Relaxed structures: Mg3Gd2Ni2

Films of Mg3Gd2Ni2 with (110) faces were cut to different thicknesses. Each has the bulk's composition, and bare surfaces. The in-plane lattice was held at the bulk's, and all atoms relaxed.

The (110) surface of Mg3Gd2Ni2 (Cmmm), 7.6 Å film, spin-polarized, relaxed in PBEsol:
14
Lattice="3.6642 0 0 0 10.6447 0 0 0 20" pbc="T T F"
Mg 1.832 9.188 6.513
Ni 1.832 6.6 7.116
Gd 0 4.492 7.442
Mg 0 0.727 8.052
Gd 0 7.708 8.773
Ni 1.832 5.375 9.175
Mg 1.832 2.7 9.66
Mg 1.832 10.055 10.34
Ni 1.832 7.38 10.825
Gd 0 5.047 11.227
Mg 0 1.383 11.948
Gd 0 8.264 12.558
Ni 1.832 6.155 12.884
Mg 1.832 3.567 13.487

The (110) surface of Mg3Gd2Ni2 (Cmmm), 11.4 Å film, spin-polarized, relaxed in PBEsol:
21
Lattice="3.6642 0 0 0 10.6447 0 0 0 23.8057" pbc="T T F"
Mg 1.832 9.172 6.514
Ni 1.832 6.581 7.118
Gd 0 4.481 7.409
Mg 0 0.734 7.975
Gd 0 7.683 8.771
Ni 1.832 5.35 9.167
Mg 1.832 2.703 9.636
Mg 1.832 10.072 10.256
Ni 1.832 7.269 10.797
Gd 0 5.041 11.241
Mg 0 1.407 11.903
Gd 0 8.418 12.565
Ni 1.832 6.19 13.008
Mg 1.832 3.387 13.549
Mg 1.832 0.112 14.17
Ni 1.832 8.109 14.639
Gd 0 5.776 15.035
Mg 0 2.08 15.83
Gd 0 8.978 16.397
Ni 1.832 6.878 16.688
Mg 1.832 4.287 17.291
